Relaxed structures from a DFT study of Ba on Si's site in SiO2 (P3221)

They can include metastable forms and reference structures, such as a clean host or a free molecule. Learned potentials proposed many of the starting structures, and made any amorphous part.

A periodic cell (BaO48Si23, charge -2), relaxed in r2SCAN:
72
Lattice="-4.9196 -8.521 0 -9.8392 0 0 0 0 -10.8317" pbc="T T T"
Si -13.379 -6.214 -10.782
Si -6.222 -1.949 -10.668
O -9.474 -2.263 -10.508
O -11.828 -6.009 -10.378
O -4.701 -1.7 -10.172
O -6.927 -5.854 -10.145
O -2.232 -2.587 -9.868
O -9.32 -6.756 -9.732
O -4.464 -6.459 -9.468
O -7.183 -2.507 -9.482
Si -10.872 -6.804 -9.283
O -11.347 -8.277 -9.122
Si -8.777 -2.651 -9.086
Si -3.59 -2.154 -9.104
Si -5.955 -6.21 -8.864
O -9.163 -4.187 -8.652
O -6.431 -7.613 -8.233
O -4.089 -3.409 -8.237
O -3.315 -0.93 -8.118
O -10.953 -5.889 -7.896
O -9.364 -1.763 -7.949
O -6.058 -4.977 -7.811
Si -10.044 -4.653 -7.36
Si -7.292 -8.52 -7.225
Ba -7.919 -0.012 -7.222
Si -5.122 -3.863 -7.072
O -10.978 -3.534 -6.629
O -4.406 -6.739 -6.532
O -6.027 -2.621 -6.542
O -8.245 -7.588 -6.342
O -9.019 -5.112 -6.189
O -1.52 -0.901 -6.203
O -4.255 -4.331 -5.772
Si -10.878 -2.304 -5.574
Si -3.847 -5.871 -5.366
Si -8.512 -6.375 -5.339
O -6.427 -0.234 -5.314
Si -5.949 -1.708 -5.152
O -12.096 -6.016 -4.959
O -9.383 -2.056 -4.978
O -4.398 -1.754 -4.7
O -7.148 -5.951 -4.582
O -9.613 -6.836 -4.266
O -2.006 -2.662 -4.293
O -6.909 -2.506 -4.063
O -4.555 -6.292 -3.958
Si -11.136 -6.584 -3.776
Si -8.461 -2.304 -3.661
Si -3.423 -2.322 -3.576
Si -6.066 -6.352 -3.454
O -8.976 -3.663 -2.975
O -6.371 -7.851 -2.941
O -11.711 -7.767 -2.855
O -4.148 -3.558 -2.832
O -10.962 -5.38 -2.686
O -8.653 -1.064 -2.618
O -3.255 -1.162 -2.455
O -6.134 -5.29 -2.244
Si -10.012 -4.34 -1.942
Si -7.731 -0.001 -1.804
Si -2.366 -0.002 -1.8
Si -5.093 -4.185 -1.675
O -11.063 -3.237 -1.381
O -8.174 -7.365 -1.141
O -13.57 -7.453 -0.993
O -6.049 -3.148 -0.932
O -9.069 -4.968 -0.782
O -6.8 -0.762 -0.748
O -1.45 -0.677 -0.661
O -4.058 -4.856 -0.637
Si -10.99 -2.184 -0.164
Si -8.343 -6.198 -0.028

A periodic cell (BaO48Si23, atomic moments summing to 1.7 μB), relaxed in r2SCAN:
72
Lattice="-4.9196 -8.521 0 -9.8392 0 0 0 0 -10.8317" pbc="T T T"
Si -10.926 -1.986 -10.816
Si -13.418 -6.273 -10.74
O -4.69 -1.9 -10.272
O -11.943 -6.163 -10.115
O -7.085 -5.914 -10.086
O -9.513 -1.825 -10.038
O -9.491 -6.945 -9.836
O -7.124 -2.779 -9.768
O -2.179 -2.502 -9.754
O -4.63 -6.6 -9.542
Si -10.919 -6.869 -9.053
Si -8.569 -2.746 -9.074
Si -3.623 -2.198 -9.108
Si -6.069 -6.237 -8.894
O -9.244 -4.19 -8.74
O -11.486 -8.314 -8.611
O -4.006 -3.481 -8.218
O -3.529 -0.889 -8.168
O -6.495 -7.603 -8.122
O -6.019 -5.055 -7.791
O -10.761 -5.926 -7.747
O -8.577 -2.221 -7.553
Si -9.965 -4.603 -7.321
Ba -13.678 -8.465 -7.228
Si -7.511 -8.513 -7.244
Si -5.099 -3.901 -7.102
O -13.305 -6.202 -6.937
O -5.968 -2.618 -6.691
O -10.94 -3.492 -6.637
O -1.571 -0.919 -6.391
O -8.407 -7.595 -6.303
O -8.883 -4.995 -6.183
O -6.619 -0.21 -5.83
O -4.407 -4.316 -5.671
Si -10.998 -2.266 -5.58
Si -3.665 -5.74 -5.41
Si -6.07 -1.66 -5.387
Si -8.564 -6.321 -5.327
O -9.574 -1.892 -4.904
O -4.621 -1.581 -4.656
O -4.667 -6.775 -4.622
O -7.174 -6.034 -4.576
O -12.15 -5.69 -4.556
O -2.2 -2.546 -4.397
O -9.713 -6.67 -4.263
O -7.071 -2.349 -4.292
Si -5.972 -6.585 -3.671
Si -8.558 -2.257 -3.689
Si -3.572 -2.21 -3.615
Si -11.124 -6.418 -3.542
O -6.353 -8.009 -3.021
O -9.016 -3.662 -3.027
O -11.689 -7.799 -2.925
O -4.034 -3.583 -2.917
O -5.698 -5.542 -2.486
O -8.612 -1.106 -2.542
O -3.347 -1.135 -2.425
O -10.915 -5.388 -2.318
Si -7.323 -8.505 -1.82
Si -4.934 -4.307 -1.804
Si -9.916 -4.241 -1.807
Si -7.655 -0.032 -1.798
O -8.195 -7.271 -1.261
O -6.023 -3.272 -1.23
O -10.797 -3.045 -1.186
O -13.475 -7.471 -1.003
O -8.969 -4.856 -0.658
O -6.707 -0.795 -0.732
O -4 -4.878 -0.608
O -1.525 -0.558 -0.586
Si -6.15 -2.156 -0.067
Si -8.462 -6.253 -0.029

A periodic cell (BaO48Si23, charge +2, atomic moments summing to 1.7 μB), relaxed in r2SCAN:
72
Lattice="-4.9196 -8.521 0 -9.8392 0 0 0 0 -10.8317" pbc="T T T"
Si -8.592 -6.304 -10.788
Si -10.904 -1.889 -10.766
Si -13.44 -6.412 -10.649
O -4.76 -1.909 -10.19
O -7.21 -5.929 -10.044
O -7.198 -2.88 -9.893
O -12.082 -6.592 -9.776
O -2.204 -2.499 -9.805
O -9.576 -1.708 -9.791
O -9.558 -6.97 -9.632
O -4.743 -6.688 -9.527
Si -8.571 -2.809 -9.115
Si -3.634 -2.283 -9.107
Si -6.184 -6.322 -8.908
Si -10.909 -6.965 -8.737
O -9.404 -4.125 -8.678
O -3.98 -3.657 -8.321
O -6.607 -7.718 -8.177
O -11.255 -8.482 -7.959
O -3.588 -1.057 -8.038
O -6.026 -5.196 -7.75
O -8.152 -2.325 -7.581
O -10.851 -5.894 -7.53
Si -10.035 -4.528 -7.222
Si -5.084 -3.998 -7.194
Ba -9.066 -0.017 -7.214
Si -2.723 -0.004 -7.216
O -5.891 -2.627 -6.897
O -13.057 -6.255 -6.842
O -10.979 -3.336 -6.66
O -6.327 -0.053 -6.462
O -8.516 -7.466 -6.407
O -1.699 -0.809 -6.238
O -8.929 -4.876 -6.103
O -4.451 -4.395 -5.737
Si -5.974 -1.57 -5.687
Si -1.271 -2.201 -5.505
Si -8.561 -6.251 -5.327
Si -3.639 -5.729 -5.322
O -9.651 -1.853 -4.917
O -4.63 -1.546 -4.782
O -4.663 -6.826 -4.663
O -7.15 -1.96 -4.656
O -7.129 -6.028 -4.637
O -12.117 -5.65 -4.522
O -2.276 -2.575 -4.346
O -9.68 -6.639 -4.244
Si -8.513 -2.131 -3.788
Si -5.984 -6.636 -3.68
Si -3.669 -2.204 -3.618
Si -11.049 -6.303 -3.477
O -6.497 -8.017 -3.032
O -4.099 -3.614 -2.965
O -8.79 -3.54 -3.012
O -11.596 -7.658 -2.808
O -8.543 -0.97 -2.675
O -5.603 -5.656 -2.474
O -10.844 -5.143 -2.395
O -3.463 -1.149 -2.411
Si -7.434 -8.513 -1.794
Si -4.843 -4.42 -1.782
Si -9.764 -4.108 -1.814
Si -7.592 -0.011 -1.802
O -8.369 -7.348 -1.168
O -5.943 -3.409 -1.194
O -10.538 -2.865 -1.149
O -13.464 -7.568 -0.935
O -6.684 -0.887 -0.791
O -3.874 -4.999 -0.587
O -9.031 -4.89 -0.603
O -1.575 -0.499 -0.564
Si -6.134 -2.24 -0.118

A periodic cell (BaO48Si23, charge +4), relaxed in r2SCAN:
72
Lattice="-4.9196 -8.521 0 -9.8392 0 0 0 0 -10.8317" pbc="T T T"
Si -3.779 -6.323 -10.76
Si -1.083 -1.831 -10.65
O -7.231 -5.948 -10.319
O -7.116 -2.894 -10.304
O -4.665 -1.9 -10.258
O -12.222 -6.154 -9.962
O -9.475 -1.712 -9.866
O -9.676 -6.802 -9.748
O -4.851 -6.824 -9.621
O -2.154 -2.221 -9.505
Si -8.246 -2.604 -9.228
Si -6.335 -6.37 -9.097
Si -11.017 -6.424 -8.974
Si -3.694 -2.195 -9.012
O -8.871 -3.892 -8.478
O -6.93 -7.676 -8.321
O -4.019 -3.607 -8.293
O -11.69 -7.76 -8.01
O -6.126 -5.197 -8.011
O -7.56 -1.81 -7.989
O -3.884 -1.015 -7.9
O -10.868 -5.324 -7.832
Ba -9.414 -0.117 -7.621
Si -4.861 -4.515 -7.296
Si -7.876 -8.424 -7.213
Si -9.855 -4.228 -7.214
O -10.676 -2.91 -6.761
O -11.318 -7.789 -6.664
O -3.919 -5.698 -6.671
O -8.745 -7.353 -6.407
O -1.862 -0.607 -6.218
O -8.981 -4.782 -5.989
O -5.444 -3.642 -6.049
O -12.51 -7.911 -5.876
Si -1.261 -1.953 -5.521
Si -13.171 -6.382 -5.337
Si -8.541 -6.179 -5.297
Si -5.898 -2.596 -5.002
O -6.986 -6.138 -4.86
O -9.728 -1.508 -4.79
O -11.902 -5.683 -4.702
O -7.369 -2.49 -4.569
O -2.286 -2.591 -4.496
O -4.513 -6.866 -4.377
O -4.78 -1.738 -4.323
O -9.482 -6.471 -4.021
Si -5.983 -6.619 -3.682
Si -8.712 -2.123 -3.685
Si -10.984 -6.276 -3.475
Si -3.488 -2.357 -3.467
O -6.512 -7.963 -2.978
O -11.568 -7.68 -2.956
O -3.888 -3.854 -3.012
O -9.245 -3.479 -3.01
O -5.888 -5.452 -2.576
O -8.392 -1.052 -2.554
O -11.11 -5.189 -2.301
O -3.212 -1.347 -2.268
Si -4.95 -4.349 -1.885
Si -12.44 -8.435 -1.826
Si -10.064 -4.098 -1.755
Si -2.467 -0.01 -1.735
O -5.794 -2.992 -1.598
O -8.492 -7.463 -1.215
O -13.452 -7.415 -1.089
O -10.845 -2.943 -0.968
O -9.133 -4.885 -0.71
O -6.555 -0.596 -0.716
O -4.257 -4.912 -0.541
O -1.494 -0.415 -0.489
Si -5.999 -2.05 -0.301
Si -8.668 -6.3 -0.113

A periodic cell (BaO48Si23, charge +4, atomic moments summing to 1.7 μB), relaxed in r2SCAN:
72
Lattice="-4.9196 -8.521 0 -9.8392 0 0 0 0 -10.8317" pbc="T T T"
Si -10.863 -1.956 -10.757
Si -13.433 -6.393 -10.698
O -7.131 -6.035 -10.251
O -4.638 -1.8 -10.201
O -7.074 -2.885 -10.119
O -9.485 -1.697 -9.883
O -12.087 -6.6 -9.775
O -9.484 -6.929 -9.655
O -2.109 -2.581 -9.739
O -4.7 -6.624 -9.536
Si -8.393 -2.717 -9.231
Si -3.558 -2.287 -9.111
Si -6.202 -6.327 -9.012
Si -10.819 -6.752 -8.833
O -9.099 -4.07 -8.687
O -4.019 -3.679 -8.418
O -6.586 -7.726 -8.274
O -3.527 -1.11 -7.979
O -10.916 -8.455 -7.898
O -7.985 -1.865 -7.853
O -6.085 -5.2 -7.844
O -10.839 -5.718 -7.628
Ba -13.965 -8.227 -7.293
Si -9.89 -4.418 -7.299
Si -5.108 -4.035 -7.302
Si -7.574 -8.511 -7.246
O -5.952 -2.68 -6.94
O -10.802 -3.193 -6.785
O -11.055 -8.514 -6.538
O -8.47 -7.442 -6.463
O -1.596 -0.715 -6.247
O -8.857 -4.843 -6.135
O -4.363 -4.395 -5.903
Si -5.978 -1.689 -5.683
Si -11.04 -2.147 -5.58
Si -8.537 -6.231 -5.378
O -4.391 -6.86 -5.235
O -9.69 -1.78 -4.814
O -4.657 -1.649 -4.781
Si -3.79 -5.286 -4.708
O -7.211 -1.916 -4.729
O -7.111 -6.031 -4.613
O -12.075 -5.593 -4.639
O -2.296 -2.679 -4.532
O -9.664 -6.638 -4.312
O -4.638 -6.548 -3.793
Si -8.521 -2.12 -3.76
Si -3.634 -2.359 -3.73
Si -11.039 -6.272 -3.566
Si -6.308 -6.577 -3.353
O -4.12 -4.017 -3.333
O -8.744 -3.566 -3.047
O -6.697 -8.057 -2.949
O -11.634 -7.615 -2.92
O -8.457 -1.019 -2.604
O -10.851 -5.122 -2.468
O -3.424 -1.486 -2.401
O -6.038 -5.531 -2.161
Si -9.74 -4.133 -1.869
Si -12.454 -8.48 -1.831
Si -4.903 -4.433 -1.798
Si -2.647 -0.201 -1.738
O -5.609 -3.059 -1.449
O -8.548 -7.565 -1.178
O -10.506 -2.916 -1.155
O -13.454 -7.532 -0.982
O -6.551 -0.702 -0.78
O -8.984 -4.982 -0.725
O -3.87 -4.988 -0.678
O -1.652 -0.602 -0.533
Si -5.978 -2.083 -0.205
Si -8.561 -6.382 -0.075

A periodic cell (BaO48Si23, charge -1, atomic moments summing to 0.9 μB), relaxed in r2SCAN:
72
Lattice="-4.9196 -8.521 0 -9.8392 0 0 0 0 -10.8317" pbc="T T T"
Si -13.403 -6.223 -10.761
Si -10.933 -1.993 -10.815
O -11.913 -6.038 -10.207
O -4.751 -1.841 -10.224
O -7.107 -5.948 -10.028
O -9.544 -1.849 -10.006
O -9.516 -6.997 -9.911
O -7.169 -2.812 -9.77
O -2.237 -2.494 -9.803
O -4.612 -6.499 -9.551
Si -10.986 -6.957 -9.192
Si -8.61 -2.792 -9.058
Si -3.635 -2.107 -9.105
O -11.629 -8.354 -8.931
Si -6.03 -6.171 -8.852
O -9.311 -4.237 -8.773
O -3.438 -0.753 -8.249
O -3.997 -3.336 -8.137
O -6.39 -7.505 -7.997
O -10.8 -6.061 -7.823
O -6.02 -4.913 -7.83
O -8.628 -2.306 -7.532
Si -10.008 -4.747 -7.375
Ba -13.426 -8.511 -7.24
Si -7.391 -8.517 -7.229
Si -5.125 -3.781 -7.065
O -3.615 -6.176 -6.957
O -10.937 -3.636 -6.616
O -5.976 -2.51 -6.602
O -1.47 -1.036 -6.503
O -8.871 -5.149 -6.293
O -8.283 -7.731 -6.166
O -4.412 -4.287 -5.675
Si -10.952 -2.352 -5.622
O -6.738 -0.182 -5.532
Si -3.695 -5.728 -5.422
Si -8.54 -6.384 -5.32
Si -6.109 -1.582 -5.248
O -9.54 -2.01 -4.914
O -4.67 -6.717 -4.562
O -7.187 -5.978 -4.554
O -12.135 -5.711 -4.632
O -4.619 -1.539 -4.576
O -2.197 -2.549 -4.448
O -9.704 -6.683 -4.262
O -7.022 -2.464 -4.189
Si -8.528 -2.285 -3.673
Si -5.989 -6.542 -3.646
Si -11.137 -6.425 -3.581
Si -3.542 -2.216 -3.617
O -6.346 -7.992 -3.039
O -8.983 -3.669 -2.973
O -11.692 -7.75 -2.864
O -4.039 -3.593 -2.943
O -8.646 -1.062 -2.6
O -5.747 -5.514 -2.442
O -10.937 -5.347 -2.386
O -3.263 -1.185 -2.395
Si -7.276 -8.512 -1.821
Si -9.922 -4.258 -1.802
Si -4.948 -4.272 -1.806
Si -7.699 -0.011 -1.806
O -8.149 -7.28 -1.27
O -6.011 -3.238 -1.203
O -10.792 -3.056 -1.176
O -13.513 -7.449 -0.997
O -6.775 -0.824 -0.772
O -8.978 -4.895 -0.665
O -3.988 -4.833 -0.637
O -1.467 -0.547 -0.589
Si -8.453 -6.281 -0.026
Si -6.198 -2.127 -0.036

A periodic cell (BaO48Si23, charge +1, atomic moments summing to 0.9 μB), relaxed in r2SCAN:
72
Lattice="-4.9196 -8.521 0 -9.8392 0 0 0 0 -10.8317" pbc="T T T"
Si -8.6 -6.305 -10.785
Si -10.912 -1.896 -10.771
Si -13.423 -6.405 -10.647
O -4.77 -1.933 -10.16
O -7.207 -5.944 -10.058
O -7.251 -2.838 -9.882
O -12.074 -6.567 -9.763
O -2.217 -2.52 -9.823
O -9.601 -1.674 -9.816
O -9.566 -6.976 -9.642
O -4.753 -6.687 -9.566
Si -3.631 -2.304 -9.091
Si -8.596 -2.714 -9.032
Si -6.178 -6.326 -8.915
Si -10.9 -6.935 -8.712
O -9.347 -4.119 -8.705
O -3.955 -3.683 -8.309
O -6.606 -7.723 -8.195
O -11.202 -8.467 -7.961
O -3.565 -1.07 -8.032
O -6.035 -5.191 -7.77
O -10.797 -5.852 -7.541
O -8.303 -2.15 -7.548
Si -9.985 -4.49 -7.248
Si -5.057 -4.038 -7.176
Ba -9.039 -0.005 -7.222
Si -2.701 -0.006 -7.217
O -13.168 -6.393 -6.861
O -5.862 -2.673 -6.887
O -10.969 -3.345 -6.649
O -6.282 -0.063 -6.466
O -8.489 -7.46 -6.408
O -1.691 -0.807 -6.231
O -8.884 -4.851 -6.115
O -4.429 -4.423 -5.719
Si -5.977 -1.595 -5.715
Si -11.1 -2.203 -5.509
Si -3.665 -5.818 -5.386
Si -8.551 -6.233 -5.342
O -9.671 -1.844 -4.867
O -4.646 -1.547 -4.781
O -7.152 -1.968 -4.668
O -4.679 -6.862 -4.621
O -7.135 -6.017 -4.614
O -12.167 -5.691 -4.529
O -2.286 -2.574 -4.358
O -9.687 -6.611 -4.271
Si -8.503 -2.127 -3.786
Si -5.989 -6.636 -3.664
Si -3.681 -2.21 -3.634
Si -11.067 -6.293 -3.511
O -6.519 -8.012 -3.018
O -4.117 -3.605 -2.953
O -8.77 -3.536 -3.002
O -11.555 -7.653 -2.798
O -8.507 -0.967 -2.668
O -5.62 -5.654 -2.451
O -10.849 -5.122 -2.437
O -3.482 -1.153 -2.423
Si -7.461 -8.519 -1.795
Si -4.849 -4.418 -1.77
Si -9.766 -4.108 -1.825
Si -7.553 -0.008 -1.798
O -8.392 -7.357 -1.166
O -5.944 -3.42 -1.153
O -10.547 -2.87 -1.16
O -13.425 -7.562 -0.936
O -6.647 -0.889 -0.794
O -3.854 -4.996 -0.595
O -9.04 -4.908 -0.629
O -1.604 -0.515 -0.573
Si -6.157 -2.248 -0.078

A periodic cell (BaO48Si23, charge +3, atomic moments summing to 2.5 μB), relaxed in r2SCAN:
72
Lattice="-4.9196 -8.521 0 -9.8392 0 0 0 0 -10.8317" pbc="T T T"
Si -1.089 -1.841 -10.602
O -7.21 -5.859 -10.233
O -4.775 -1.921 -10.2
O -12.197 -5.84 -10.122
O -7.228 -2.845 -10.03
O -9.676 -6.701 -9.878
O -4.799 -6.573 -9.654
O -9.57 -1.671 -9.686
O -2.232 -2.443 -9.641
Si -11.057 -6.408 -9.162
Si -6.298 -6.314 -9.033
Si -8.428 -2.673 -9.01
Si -3.718 -2.288 -9.039
O -11.75 -7.99 -8.836
O -9.179 -4.019 -8.536
O -6.813 -7.695 -8.309
O -4.082 -3.663 -8.269
O -3.738 -1.077 -7.966
O -6.152 -5.221 -7.858
O -6.347 -0.248 -7.879
O -10.949 -5.684 -7.738
O -7.871 -1.998 -7.625
Ba -14.173 -8.431 -7.532
Si -7.751 -8.518 -7.225
Si -9.996 -4.468 -7.203
Si -4.873 -4.517 -7.171
O -3.922 -5.706 -6.553
O -10.894 -3.256 -6.612
O -8.685 -7.533 -6.382
O -1.712 -0.747 -6.273
O -8.982 -4.953 -6.056
O -5.363 -3.628 -5.928
O -12.551 -7.905 -5.6
Si -10.989 -2.084 -5.512
Si -8.529 -6.315 -5.324
Si -13.17 -6.409 -5.218
O -9.516 -1.66 -4.969
O -6.969 -6.267 -4.893
O -11.848 -5.711 -4.66
Si -5.559 -2.678 -4.691
O -4.528 -1.427 -4.614
O -2.098 -2.493 -4.265
O -7.05 -2.438 -4.288
O -4.5 -6.702 -4.167
O -9.43 -6.541 -4.003
Si -8.534 -2.084 -3.727
Si -6.03 -6.603 -3.631
Si -3.45 -2.047 -3.548
Si -10.906 -6.269 -3.423
O -4.499 -3.428 -3.348
O -9.106 -3.42 -3.049
O -6.449 -7.969 -2.891
O -11.47 -7.614 -2.766
O -8.446 -0.897 -2.654
O -6.104 -5.36 -2.596
O -11.019 -5.07 -2.354
O -3.271 -1.267 -2.182
Si -5.205 -4.208 -1.963
Si -12.489 -8.385 -1.785
Si -9.953 -3.993 -1.804
Si -7.355 -8.484 -1.647
O -6.06 -2.978 -1.446
O -8.404 -7.341 -1.228
O -13.497 -7.334 -1.076
O -10.695 -2.808 -1.026
O -9.005 -4.771 -0.773
O -4.198 -4.775 -0.844
O -6.736 -0.619 -0.617
O -1.538 -0.399 -0.369
Si -8.597 -6.173 -0.14
Si -6.184 -2.051 -0.131
Si -3.772 -6.124 -0.03

A periodic cell (BaO48Si23, charge +2, atomic moments summing to 1.7 μB), relaxed in r2SCAN:
72
Lattice="-4.9196 -8.521 0 -9.8392 0 0 0 0 -10.8317" pbc="T T T"
Si -8.664 -6.414 -10.757
Si -3.734 -6.448 -10.728
O -4.533 -1.978 -10.386
O -9.422 -1.86 -10.249
O -12.211 -6.109 -9.953
O -7.329 -6.107 -9.903
O -6.933 -2.969 -9.935
O -9.787 -7.06 -9.731
O -4.797 -6.97 -9.607
O -2.055 -2.374 -9.617
Si -8.228 -2.292 -9.285
Si -3.583 -2.29 -9.117
Si -6.178 -6.522 -8.892
Si -11.008 -6.329 -8.94
O -7.429 -0.914 -8.847
O -10.419 -4.925 -8.446
O -4.055 -3.655 -8.401
O -6.575 -7.882 -8.081
O -3.668 -1.121 -7.991
O -8.802 -2.971 -7.933
O -5.919 -5.37 -7.789
O -11.6 -7.088 -7.496
Si -9.799 -4.075 -7.254
Si -5.045 -4.131 -7.227
Si -2.786 -0.086 -7.156
O -12.822 -6.359 -7.105
Ba -9.042 -0.205 -7.015
O -5.984 -2.927 -6.684
O -8.679 -7.519 -6.508
O -11.001 -3.265 -6.536
O -9.006 -4.936 -6.154
O -1.811 -0.805 -6.042
O -4.193 -4.571 -5.901
O -6.736 -0.597 -5.668
Si -3.411 -5.907 -5.499
Si -8.583 -6.314 -5.423
Si -11.093 -2.178 -5.354
Si -6.051 -2.073 -5.316
O -7.043 -6.191 -4.947
O -4.54 -6.924 -4.815
O -9.57 -1.881 -4.835
O -11.941 -5.85 -4.633
O -4.612 -1.915 -4.632
O -7.138 -2.641 -4.269
O -9.524 -6.693 -4.173
O -2.122 -2.627 -4.124
Si -5.939 -6.707 -3.894
Si -8.591 -2.38 -3.598
Si -10.984 -6.538 -3.51
Si -3.567 -2.355 -3.474
O -6.476 -8.029 -3.123
O -11.585 -7.941 -2.996
O -9.106 -3.743 -2.915
O -5.71 -5.606 -2.759
O -3.891 -3.787 -2.842
O -8.53 -1.196 -2.513
O -3.475 -1.167 -2.393
O -10.951 -5.527 -2.264
Si -4.976 -4.482 -1.892
Si -2.476 -0.01 -1.858
Si -7.54 -0.118 -1.823
Si -10.017 -4.346 -1.705
O -5.988 -3.313 -1.436
O -8.303 -7.375 -1.173
O -10.946 -3.17 -1.12
O -13.356 -7.558 -1.038
O -6.565 -0.858 -0.774
O -1.511 -0.604 -0.698
O -4.307 -5.105 -0.568
O -9.138 -4.974 -0.497
Si -5.964 -2.243 -0.236
Si -10.926 -2.001 -0.022

A periodic cell (BaO48Si23, charge -1, atomic moments summing to 0.9 μB), relaxed in r2SCAN:
72
Lattice="-4.9196 -8.521 0 -9.8392 0 0 0 0 -10.8317" pbc="T T T"
Si -13.332 -6.187 -10.784
Si -8.373 -6.208 -10.813
Si -6.196 -2.06 -10.74
O -9.485 -2.168 -10.448
O -11.822 -5.992 -10.274
O -4.714 -1.776 -10.175
O -6.989 -5.898 -10.031
O -2.222 -2.589 -9.864
O -9.4 -6.876 -9.792
O -4.49 -6.448 -9.532
O -7.153 -2.613 -9.545
Si -10.906 -6.83 -9.181
Si -8.719 -2.738 -9.141
Si -3.573 -2.136 -9.103
O -11.492 -8.257 -8.921
Si -5.927 -6.189 -8.845
O -9.171 -4.226 -8.664
O -3.267 -0.828 -8.232
O -6.244 -7.581 -8.069
O -4.026 -3.331 -8.132
O -9.272 -1.943 -7.87
O -10.851 -5.914 -7.816
O -5.975 -4.98 -7.762
Si -10.02 -4.637 -7.317
Ba -13.186 -8.501 -7.203
Si -7.3 -8.481 -7.237
Si -5.117 -3.802 -7.034
O -3.63 -6.225 -6.864
O -10.982 -3.514 -6.616
O -6.066 -2.578 -6.566
O -8.282 -7.533 -6.41
O -1.522 -0.886 -6.238
O -8.981 -5.026 -6.135
O -4.349 -4.262 -5.652
Si -10.924 -2.286 -5.552
O -6.573 -0.161 -5.479
Si -8.516 -6.35 -5.353
Si -3.634 -5.704 -5.356
Si -6.033 -1.608 -5.22
O -9.444 -2.023 -4.931
O -12.021 -5.756 -4.657
O -4.491 -1.611 -4.706
O -7.129 -5.987 -4.619
O -4.581 -6.596 -4.372
O -9.607 -6.837 -4.282
O -2.095 -2.583 -4.315
O -6.947 -2.412 -4.101
Si -11.048 -6.548 -3.623
Si -5.985 -6.469 -3.597
Si -8.485 -2.285 -3.639
Si -3.501 -2.211 -3.602
O -6.345 -7.922 -3.002
O -8.946 -3.674 -2.958
O -11.662 -7.838 -2.888
O -4.125 -3.515 -2.893
O -8.654 -1.072 -2.562
O -10.785 -5.513 -2.412
O -5.877 -5.409 -2.395
O -3.326 -1.093 -2.443
Si -7.293 -8.482 -1.819
Si -9.913 -4.314 -1.833
Si -7.683 -0.022 -1.79
Si -5.005 -4.221 -1.744
O -11 -3.204 -1.365
O -8.118 -7.256 -1.192
O -13.474 -7.42 -1.01
O -6.044 -3.241 -1.015
O -3.967 -4.823 -0.668
O -6.77 -0.8 -0.719
O -1.49 -0.646 -0.655
O -8.961 -4.849 -0.635
Si -10.995 -2.142 -0.155

A periodic cell (BaO48Si23, charge -2), relaxed in r2SCAN:
72
Lattice="-4.9196 -8.521 0 -9.8392 0 0 0 0 -10.8317" pbc="T T T"
Si -8.424 -6.274 -10.831
Si -13.32 -6.167 -10.76
Si -10.935 -2.064 -10.817
Si -6.149 -2.039 -10.812
O -11.84 -5.921 -10.205
O -4.684 -1.771 -10.202
O -7.01 -5.956 -10.106
O -9.49 -1.965 -10.102
O -9.462 -6.986 -9.859
O -7.103 -2.664 -9.652
O -2.197 -2.466 -9.717
O -4.539 -6.518 -9.584
Si -8.611 -2.995 -9.175
Si -10.91 -6.775 -9.108
O -9.177 -4.505 -9.112
Si -3.628 -2.133 -9.046
O -11.537 -8.19 -8.89
Si -5.972 -6.247 -8.89
O -6.394 -7.648 -8.18
O -4.065 -3.416 -8.194
O -3.472 -0.856 -8.083
O -10.728 -5.807 -7.805
O -6.043 -5.011 -7.842
O -8.961 -2.801 -7.607
Si -9.797 -4.458 -7.453
Ba -8.371 -0.262 -7.363
Si -2.421 -0.014 -7.219
Si -5.133 -3.897 -7.064
O -3.941 -6.525 -6.866
O -6.028 -2.632 -6.602
O -10.954 -3.657 -6.509
O -8.727 -5.053 -6.351
O -1.433 -1.02 -6.435
O -8.145 -7.629 -6.196
O -4.376 -4.346 -5.694
Si -10.916 -2.355 -5.572
Si -3.753 -5.859 -5.473
O -6.692 -0.271 -5.536
Si -8.462 -6.282 -5.375
Si -6.067 -1.667 -5.256
O -9.471 -1.971 -4.922
O -12.12 -5.824 -4.79
O -4.545 -1.619 -4.662
O -7.152 -5.907 -4.509
O -9.651 -6.634 -4.356
O -4.616 -6.615 -4.29
O -2.114 -2.537 -4.34
O -6.966 -2.499 -4.136
Si -11.11 -6.434 -3.711
Si -8.482 -2.243 -3.663
Si -3.525 -2.257 -3.61
Si -6.012 -6.486 -3.536
O -6.403 -7.962 -3.002
O -9.013 -3.587 -2.953
O -11.564 -7.76 -2.905
O -4.1 -3.606 -2.936
O -8.572 -1.007 -2.602
O -10.961 -5.317 -2.534
O -3.305 -1.21 -2.387
O -5.872 -5.476 -2.288
Si -9.949 -4.289 -1.851
Si -12.525 -8.473 -1.831
Si -4.98 -4.249 -1.75
Si -2.386 -0.028 -1.799
O -8.174 -7.361 -1.193
O -10.877 -3.173 -1.142
O -5.998 -3.182 -1.117
O -13.397 -7.361 -1.041
O -8.947 -4.971 -0.802
O -6.72 -0.756 -0.75
O -3.964 -4.783 -0.619
O -1.444 -0.629 -0.624
